Computed properties of Cd6S4SeTe (P3m1)

Cd6S4SeTe was derived from Zn6S4SeTe (P3m1; itself made from ZnS by substitution) by replacing Zn by Cd.

We optimised the atoms and lattice with plane-wave PBEsol, keeping the symmetry. We then ran the hybrid PBE0+D3(BJ) on the result. For comparison we relaxed it with the machine-learned potential SevenNet-0.

Computing times, on virtual CPUs of a shared Intel Xeon (Granite Rapids) server
Method | k-points | One run
PBEsol | 7×7×1 | 91 s on 1 CPU
r2SCAN | 7×7×1 | 33 s on 1 CPU
PBE0+D3(BJ) | 4×4×1 | 6.3 min on 1 CPU
SevenNet-0 | n/a | under 1 s on 1 CPU
One run is the wall time to compute the 12-atom cell from scratch, at fixed geometry with those k-points, plus any analysis of its bands, orbitals and charges, which differs between methods.

Spin-orbit coupling is left out of the properties listed below, though the crystal holds Te. The formation energy's elemental references include the S8 molecule.

Method | Band gap (eV) | Formation energy (eV/atom) | Volume per atom (Å³) | Bulk modulus (GPa)
PBEsol | 0.00 | −0.562 | 26.70 | 55
PBE0+D3(BJ) | 1.23 | n/a | n/a | n/a
SevenNet-0 | n/a | −0.594 | 28.37 | 46

It has no band gap in PBEsol. r2SCAN in a DFT program disagrees on the formation energy, giving −0.744 eV/atom.

At 0 K, PBEsol finds no imaginary vibration at the zone centre.

data_Cd6S4SeTe
_symmetry_space_group_name_H-M 'P3m1'
_symmetry_Int_Tables_number 156
_cell_length_a 4.221
_cell_length_b 4.221
_cell_length_c 20.766
_cell_angle_alpha 90
_cell_angle_beta 90
_cell_angle_gamma 120
loop_
_atom_site_label
_atom_site_fract_x
_atom_site_fract_y
_atom_site_fract_z
S1 0.3333 0.6667 0.0363
S2 0.3333 0.6667 0.7195
S3 0.6667 0.3333 0.3667
S4 0.6667 0.3333 0.8777
Cd1 0.3333 0.6667 0.1577
Cd2 0 0 0.6829
Cd3 0 0 0.33
Cd4 0.3333 0.6667 0.8416
Cd5 0.6667 0.3333 0.4872
Cd6 0.6667 0.3333 0.9996
Se1 0 0 0.2033
Te1 0 0 0.5475